Computed properties of Ni2NbGe2 (I4/mmm)

Ni2NbGe2 was derived from Co2ZrGe2 (I4/mmm) by replacing Zr by Nb, then replacing Co by Ni.

Method
We optimised the atoms and lattice with plane-wave r2SCAN in our DFT code, keeping the symmetry. For comparison we relaxed it with the hybrid HSE06 (our DFT code) and PBEsol (our DFT code).

Computing times, on virtual CPUs of a shared AMD EPYC server
Method | k-points | One run
r2SCAN (our DFT code) | 10×10×10 | 39 s on 1 CPU
PBEsol (our DFT code) | 10×10×10 | 26 s on 1 CPU
r2SCAN (our DFT code, second run) | 10×10×10 | 1.8 min on 1 CPU
HSE06 (our DFT code) | 8×8×8 | 76 s on 4 CPUs
RPA@r2SCAN (VASP) | n/a | not given
One run is the wall time to compute the 5-atom cell from scratch, at fixed geometry with those k-points, plus any analysis of its bands, orbitals and charges, which differs between methods. The RPA's time for a cell covers about twenty starts of its program, on the primitive cell and several k-meshes, which count as one run.

The properties listed below are for a state with no moment on Ni. HSE06 tends to make a metal's bands too wide and its moments too large, so a GGA is often nearer to measurement. The density of states is a broadened average over interpolated bands, and can be 20% or more from the value at the Fermi level itself.

Structure
The crystal is tetragonal (I4/mmm). Its primitive cell in POSCAR format:
Ni2NbGe2
1.0
-3.6694 0 0
0 3.6694 0
1.8347 -1.8347 -5.1524
Ni Ge Nb
2 2 1
Direct
0.75 0.25 0.5
0.25 0.75 0.5
0.6168 0.6168 0.2336
0.3832 0.3832 0.7664
0 0 0

Properties
Property | r2SCAN | HSE06 | PBEsol
Formation energy (eV/atom) | −0.261 | −0.327 | −0.325
Volume per atom (Å³) | 13.87 | 13.75 | 13.71
Bulk modulus (GPa) | n/a | n/a | 185
Density of states at E_F (states/eV per atom) | 0.56 | 0.30 | 0.65
Shear modulus (GPa) | n/a | n/a | 56
Debye temperature from elasticity (K) | n/a | n/a | 358

It has no band gap in r2SCAN, and the states at the Fermi level are mainly Ni d and Nb d. It has none in HSE06 either. VdW-DF2 in the program VASP disagrees on the formation energy, giving −0.025 eV/atom.

Stability
At 0 K, PBEsol finds no imaginary vibration at the zone centre. The RPA's numerical error is about 5 meV per atom in a crystal with a clear gap and 15 in one without, or at times three times that, so it doesn't resolve smaller differences. Its formation energies count from magnetic elements whose own energies can be 0.1 to 0.2 eV per atom off. In RPA@r2SCAN (VASP), at the r2SCAN geometry, this crystal's formation energy from the elements is −0.257 eV/atom.